Computed properties of HfMoPb2S4 (P-6m2)

The starting structure is that of TaPbS2 (P6_3/mmc), with Ta replaced by equal parts of Hf and Mo in one ordered arrangement.

rev-vdW-DF2: plane-wave DFT (VASP), gave the structure

Computing times, on virtual CPUs of a shared server
Method | k-points | One run
rev-vdW-DF2 (VASP) | 14×14×2 | 4.6 min on 6 CPUs
One run is the wall time to compute the 8-atom cell from scratch, at fixed geometry with those k-points, plus any analysis of its bands, orbitals and charges, which differs between methods.

The density of states is a broadened average over interpolated bands, and can be 20% or more from the value at the Fermi level itself. The formation energy's elemental references include the S8 molecule.

{"space_group": "P-6m2 (No. 187)", "abc_angstrom": [3.382, 3.382, 18.195], "angles": [90, 90, 120], "sites": [["S", "2g", 0, 0, 0.0815], ["S", "2g", 0, 0, 0.4114], ["Mo", "1c", 0.3333, 0.6667, 0], ["Hf", "1f", 0.6667, 0.3333, 0.5], ["Pb", "2g", 0, 0, 0.2583]]}

Property | rev-vdW-DF2
Formation energy (eV/atom) | −0.930
Volume per atom (Å³) | 22.52
Density of states at E_F (states/eV per atom) | 0.49

It has no band gap in rev-vdW-DF2.